Relaxed structures: Y3Pd2Si3

In Y3Pd2Si3, one Y atom in 12 (15-fold site) was replaced by Zr or Hf. All runs used one cell of 32 atoms, in which the atoms and the lattice relaxed.

Zr substituting for Y (15-fold site) in Y3Pd2Si3 (P21/m), 1 in 12, relaxed in r2SCAN:
32
Lattice="2.1268 5.1868 0 -6.3757 5.185 0 4.2513 0.0009 14.0788" pbc="T T T"
Si -0.002 1.089 0.563
Si -2.124 6.229 0.714
Pd -4.257 7.284 1.334
Pd -2.122 2.114 1.359
Y -4.247 4.258 1.586
Y -0.004 4.268 1.592
Y -0.032 1.363 3.52
Si 2.175 3.386 3.52
Si -2.165 3.519 3.52
Zr -2.1 6.594 3.52
Y -0.004 4.268 5.447
Y -2.121 9.445 5.454
Pd 2.119 2.099 5.705
Pd 0.004 7.301 5.68
Si -2.124 6.229 6.326
Si 2.125 6.276 6.476
Si -2.121 4.079 7.555
Si 2.123 4.082 7.561
Pd 0.007 3.102 8.396
Pd -2.129 8.309 8.397
Y 2.147 0.949 8.565
Y -0.019 6.125 8.557
Y 0.004 9.003 10.545
Y 2.129 3.817 10.573
Si -2.121 6.878 10.563
Si 2.13 6.879 10.555
Y 0.023 6.135 12.553
Y 4.233 6.126 12.561
Pd 4.258 3.103 12.722
Pd 2.123 8.31 12.721
Si 2.13 4.08 13.563
Si -0.001 9.268 13.557

Zr substituting for Y (15-fold site) in Y3Pd2Si3 (P21/m), 1 in 12, relaxed in PBEsol:
32
Lattice="2.1041 5.1638 0 -6.3101 5.1629 0 4.2071 0.0005 13.8417" pbc="T T T"
Si -0.004 1.105 0.546
Si -2.1 6.246 0.669
Pd -2.099 2.167 1.304
Pd -4.211 7.316 1.272
Y -4.206 4.308 1.585
Y -0.001 4.313 1.586
Y -0.025 1.408 3.46
Si 2.15 3.412 3.46
Si -2.141 3.545 3.46
Zr -2.082 6.613 3.46
Y -0.001 4.313 5.335
Y -2.102 9.472 5.336
Pd 2.099 2.153 5.649
Pd 0.005 7.331 5.616
Si -2.1 6.246 6.252
Si 2.1 6.269 6.375
Si -2.1 4.058 7.434
Si 2.101 4.058 7.444
Pd 0.004 3.017 8.211
Pd -2.107 8.178 8.182
Y -0.015 6.03 8.446
Y 2.119 0.87 8.452
Y 2.104 3.747 10.397
Si -2.102 6.806 10.383
Si 2.105 6.806 10.38
Y 0.001 8.91 10.366
Y 0.016 6.034 12.31
Y 4.192 6.031 12.316
Pd 4.211 3.017 12.551
Pd 2.1 8.178 12.581
Si 2.107 4.058 13.329
Si -0.002 9.222 13.318

Hf substituting for Y (15-fold site) in Y3Pd2Si3 (P21/m), 1 in 12, relaxed in r2SCAN:
32
Lattice="2.1264 5.1801 0 -6.3748 5.1782 0 4.2506 0.0009 14.0702" pbc="T T T"
Si -0.003 1.094 0.563
Si -2.124 6.216 0.718
Pd -2.133 2.098 1.387
Pd -4.248 7.262 1.353
Y -4.249 4.25 1.588
Y -0.002 4.254 1.592
Y -0.032 1.358 3.518
Si 2.186 3.375 3.518
Si -2.166 3.529 3.518
Hf -2.091 6.585 3.518
Y -0.002 4.254 5.443
Y -2.123 9.43 5.447
Pd -0.006 7.278 5.648
Pd 2.126 2.084 5.682
Si -2.124 6.216 6.317
Si 2.124 6.274 6.472
Si -2.121 4.073 7.546
Si 2.122 4.077 7.553
Pd 0.005 3.104 8.392
Pd -2.128 8.304 8.39
Y -0.019 6.123 8.547
Y 2.146 0.953 8.556
Y 0.003 8.996 10.539
Y 2.127 3.817 10.566
Si -2.121 6.873 10.555
Si 2.129 6.874 10.55
Y 0.022 6.132 12.549
Y 4.232 6.124 12.558
Pd -0.004 3.125 12.715
Pd 4.255 3.105 12.714
Si 2.13 4.073 13.56
Si -0.002 9.256 13.553

Hf substituting for Y (15-fold site) in Y3Pd2Si3 (P21/m), 1 in 12, relaxed in PBEsol:
32
Lattice="2.1047 5.1554 0 -6.3115 5.1544 0 4.2081 0.0005 13.837" pbc="T T T"
Si -0.005 1.111 0.545
Si -2.1 6.231 0.671
Pd -2.11 2.154 1.331
Pd -4.205 7.293 1.289
Y -4.21 4.3 1.587
Y 0.002 4.299 1.586
Y -0.026 1.404 3.459
Si 2.159 3.403 3.459
Si -2.142 3.556 3.459
Hf -2.075 6.602 3.459
Y 0.002 4.299 5.333
Y -2.105 9.456 5.332
Pd 2.106 2.139 5.63
Pd -0.005 7.309 5.588
Si -2.1 6.231 6.248
Si 2.1 6.266 6.373
Si -2.1 4.046 7.424
Si 2.101 4.05 7.437
Pd 0.003 3.018 8.215
Pd -2.107 8.167 8.176
Y 2.117 0.873 8.447
Y -0.013 6.025 8.439
Y 2.104 3.745 10.393
Si -2.103 6.797 10.376
Si 2.105 6.798 10.379
Y 0.001 8.9 10.363
Y 0.013 6.027 12.309
Y 4.195 6.025 12.316
Pd 4.211 3.019 12.54
Pd 2.101 8.167 12.579
Si 2.108 4.046 13.331
Si -0.003 9.205 13.318
